Relaxed structures: HfV3Pb2C2

In HfV3Pb2C2, every Pb atom was replaced by Mg or Cd. Each began in the structure of HfV3Pb2C2, and the atoms and the lattice relaxed within its symmetry.

HfV3Mg2C2 (P3m1), relaxed in PBEsol (VASP):
{"group": "P3m1", "cell": {"a": 3.039, "c": 14.286}, "sites": [["C", "1c", "2/3", "1/3", 0.4253], ["C", "1c", "2/3", "1/3", 0.9009], ["Hf", "1a", 0, 0, 0.9973], ["Mg", "1a", 0, 0, 0.6639], ["Mg", "1b", "1/3", "2/3", 0.1866], ["V", "1a", 0, 0, 0.3566], ["V", "1b", "1/3", "2/3", 0.4943], ["V", "1b", "1/3", "2/3", 0.8316]]}

HfV3Cd2C2 (P3m1), relaxed in PBEsol (VASP):
{"group": "P3m1", "cell": {"a": 3.04, "c": 13.951}, "sites": [["C", "1c", "2/3", "1/3", 0.4245], ["C", "1c", "2/3", "1/3", 0.9027], ["Cd", "1a", 0, 0, 0.6635], ["Cd", "1b", "1/3", "2/3", 0.185], ["Hf", "1a", 0, 0, 0.0002], ["V", "1a", 0, 0, 0.3541], ["V", "1b", "1/3", "2/3", 0.495], ["V", "1b", "1/3", "2/3", 0.8315]]}

HfV3Mg2C2 (P3m1), held on the lattice of HfV3Pb2C2, relaxed in r2SCAN (VASP):
{"group": "P3m1", "cell": {"a": 3.243, "c": 13.372}, "sites": [["C", "1c", "2/3", "1/3", 0.4252], ["C", "1c", "2/3", "1/3", 0.9025], ["Hf", "1a", 0, 0, 0.9963], ["Mg", "1a", 0, 0, 0.6632], ["Mg", "1b", "1/3", "2/3", 0.1864], ["V", "1a", 0, 0, 0.3598], ["V", "1b", "1/3", "2/3", 0.4914], ["V", "1b", "1/3", "2/3", 0.8318]]}

HfV3Mg2C2 (P3m1), held on the lattice of HfV3Pb2C2, relaxed in PBEsol (VASP):
{"group": "P3m1", "cell": {"a": 3.208, "c": 13.314}, "sites": [["C", "1c", "2/3", "1/3", 0.4255], ["C", "1c", "2/3", "1/3", 0.9019], ["Hf", "1a", 0, 0, 0.9958], ["Mg", "1a", 0, 0, 0.6633], ["Mg", "1b", "1/3", "2/3", 0.1867], ["V", "1a", 0, 0, 0.3594], ["V", "1b", "1/3", "2/3", 0.4923], ["V", "1b", "1/3", "2/3", 0.8316]]}
